Relaxed structures: Mn2Ge

Films of Mn2Ge with (10-10) faces were cut to different thicknesses. Each has the bulk's composition, and bare surfaces. The in-plane lattice was held at the bulk's, and all atoms relaxed.

Mn2Ge (P-62m), spin-polarized, relaxed in r2SCAN:
{"group": "P-62m", "cell": {"a": 6.591, "c": 3.374}, "sites": [["Ge", "1a", 0, 0, 0], ["Ge", "2d", "1/3", "2/3", 0.5], ["Mn", "3f", 0, 0.6016, 0], ["Mn", "3g", 0, 0.2625, 0.5]]}

The (10-10) surface of Mn2Ge (P-62m), 5.6 Å film, spin-polarized, relaxed in PBEsol:
9
Lattice="3.3287 0 0 0 6.4304 0 0 0 17.4523" pbc="T T F"
Ge 1.664 0.014 6.899
Mn 0 4.676 6.875
Mn 1.664 2.398 7.11
Mn 0 0.572 8.726
Ge 0 3.013 8.726
Mn 1.664 4.745 8.726
Mn 1.664 2.398 10.342
Ge 1.664 0.014 10.553
Mn 0 4.676 10.578

The (10-10) surface of Mn2Ge (P-62m), 5.6 Å film, spin-polarized, relaxed in r2SCAN (doubtful):
9
Lattice="3.3739 0 0 0 6.5916 0 0 0 17.4523" pbc="T T F"
Mn 0 4.782 6.606
Ge 1.687 0.031 6.721
Mn 1.687 2.484 6.943
Mn 0 0.479 8.726
Ge 0 3.071 8.726
Mn 1.687 4.927 8.726
Mn 1.687 2.484 10.509
Ge 1.687 0.031 10.732
Mn 0 4.782 10.847

The (10-10) surface of Mn2Ge (P-62m), 11.1 Å film, spin-polarized, relaxed in PBEsol:
18
Lattice="3.3287 0 0 0 6.4304 0 0 0 23.0213" pbc="T T F"
Mn 0 4.699 6.847
Ge 1.664 0.047 6.871
Mn 1.664 2.436 7.155
Mn 0 0.63 8.72
Mn 1.664 4.817 8.74
Ge 0 3.133 8.761
Mn 1.664 2.324 10.212
Ge 1.664 6.383 10.558
Mn 0 4.468 10.939
Mn 0 1.253 12.082
Ge 1.664 3.168 12.464
Mn 1.664 5.539 12.809
Mn 1.664 1.602 14.281
Mn 0 3.845 14.301
Ge 0 6.349 14.26
Mn 1.664 5.651 15.866
Mn 0 1.484 16.174
Ge 1.664 3.262 16.15

The (10-10) surface of Mn2Ge (P-62m), 11.1 Å film, spin-polarized, relaxed in r2SCAN:
18
Lattice="3.3739 0 0 0 6.5916 0 0 0 23.0213" pbc="T T F"
Mn 0 4.796 6.526
Ge 1.687 0.037 6.634
Mn 1.687 2.47 6.983
Mn 0 0.604 8.61
Ge 0 3.215 8.641
Mn 1.687 4.991 8.65
Mn 1.687 2.407 10.168
Ge 1.687 6.569 10.542
Mn 0 4.574 10.932
Mn 0 1.278 12.09
Ge 1.687 3.273 12.479
Mn 1.687 5.702 12.853
Mn 1.687 1.695 14.371
Mn 0 3.9 14.411
Ge 0 6.511 14.38
Mn 1.687 5.766 16.038
Ge 1.687 3.332 16.387
Mn 0 1.501 16.496

The (10-10) surface of Mn2Ge (P-62m), 16.7 Å film, spin-polarized, relaxed in PBEsol:
27
Lattice="3.3287 0 0 0 6.4304 0 0 0 28.5903" pbc="T T F"
Mn 0 4.694 6.803
Ge 1.664 0.052 6.861
Mn 1.664 2.439 7.155
Mn 0 0.638 8.715
Mn 1.664 4.837 8.74
Ge 0 3.154 8.75
Mn 1.664 2.338 10.2
Ge 1.664 6.393 10.567
Mn 0 4.484 10.939
Mn 0 1.255 12.061
Ge 1.664 3.199 12.44
Mn 1.664 5.571 12.839
Mn 1.664 1.663 14.295
Mn 0 3.844 14.295
Ge 0 6.411 14.295
Mn 1.664 5.571 15.752
Ge 1.664 3.199 16.15
Mn 0 1.255 16.53
Mn 0 4.484 17.651
Ge 1.664 6.393 18.023
Mn 1.664 2.338 18.39
Ge 0 3.154 19.84
Mn 1.664 4.837 19.85
Mn 0 0.638 19.875
Mn 1.664 2.439 21.435
Ge 1.664 0.052 21.729
Mn 0 4.694 21.787

The (10-10) surface of Mn2Ge (P-62m), 16.7 Å film, spin-polarized, relaxed in r2SCAN:
27
Lattice="3.3739 0 0 0 6.5916 0 0 0 28.5903" pbc="T T F"
Mn 0 4.8 6.453
Ge 1.687 0.04 6.562
Mn 1.687 2.474 6.915
Mn 0 0.614 8.538
Ge 0 3.221 8.571
Mn 1.687 5 8.581
Mn 1.687 2.414 10.095
Ge 1.687 6.58 10.477
Mn 0 4.583 10.862
Mn 0 1.298 12.021
Ge 1.687 3.282 12.4
Mn 1.687 5.715 12.79
Mn 1.687 1.715 14.295
Mn 0 3.951 14.295
Ge 0 6.576 14.295
Mn 1.687 5.715 15.8
Ge 1.687 3.282 16.19
Mn 0 1.298 16.57
Mn 0 4.583 17.728
Ge 1.687 6.58 18.113
Mn 1.687 2.414 18.495
Ge 0 3.221 20.019
Mn 1.687 5 20.01
Mn 0 0.614 20.052
Mn 1.687 2.474 21.675
Ge 1.687 0.04 22.028
Mn 0 4.8 22.137

The (10-10) surface of Mn2Ge (P-62m), 22.3 Å film, spin-polarized, relaxed in PBEsol:
36
Lattice="3.3287 0 0 0 6.4304 0 0 0 34.1593" pbc="T T F"
Mn 0 4.694 6.795
Ge 1.664 0.056 6.86
Mn 1.664 2.442 7.156
Mn 0 0.642 8.716
Ge 0 3.159 8.749
Mn 1.664 4.843 8.739
Mn 1.664 2.342 10.199
Ge 1.664 6.396 10.567
Mn 0 4.486 10.941
Mn 0 1.259 12.06
Ge 1.664 3.201 12.439
Mn 1.664 5.573 12.838
Mn 1.664 1.669 14.295
Mn 0 3.848 14.294
Ge 0 6.417 14.292
Mn 1.664 5.581 15.75
Ge 1.664 3.206 16.151
Mn 0 1.274 16.52
Mn 0 4.489 17.64
Ge 1.664 6.421 18.008
Mn 1.664 2.366 18.409
Mn 0 0.633 19.866
Ge 0 3.202 19.868
Mn 1.664 4.884 19.864
Mn 1.664 2.357 21.321
Ge 1.664 6.416 21.72
Mn 0 4.474 22.099
Mn 0 1.271 23.218
Ge 1.664 3.181 23.592
Mn 1.664 5.558 23.96
Mn 1.664 1.627 25.42
Mn 0 3.858 25.444
Ge 0 6.374 25.411
Mn 1.664 5.657 27.003
Ge 1.664 3.271 27.299
Mn 0 1.479 27.364

The (10-10) surface of Mn2Ge (P-62m), 22.3 Å film, spin-polarized, relaxed in r2SCAN:
36
Lattice="3.3739 0 0 0 6.5916 0 0 0 34.1593" pbc="T T F"
Mn 0 4.806 6.386
Ge 1.687 0.045 6.494
Mn 1.687 2.48 6.843
Mn 0 0.616 8.471
Ge 0 3.224 8.502
Mn 1.687 5.002 8.513
Mn 1.687 2.416 10.025
Ge 1.687 6.582 10.409
Mn 0 4.585 10.792
Mn 0 1.302 11.952
Ge 1.687 3.284 12.33
Mn 1.687 5.718 12.723
Mn 1.687 1.72 14.227
Mn 0 3.955 14.227
Ge 0 6.582 14.227
Mn 1.687 5.716 15.725
Ge 1.687 3.285 16.128
Mn 0 1.302 16.5
Mn 0 4.598 17.659
Ge 1.687 6.581 18.032
Mn 1.687 2.42 18.434
Mn 0 0.66 19.933
Ge 0 3.286 19.933
Mn 1.687 5.015 19.932
Mn 1.687 2.423 21.437
Ge 1.687 6.58 21.829
Mn 0 4.597 22.207
Mn 0 1.289 23.367
Ge 1.687 3.286 23.75
Mn 1.687 5.712 24.135
Mn 1.687 1.707 25.646
Mn 0 3.912 25.688
Ge 0 6.52 25.658
Mn 1.687 5.775 27.316
Ge 1.687 3.341 27.666
Mn 0 1.51 27.773
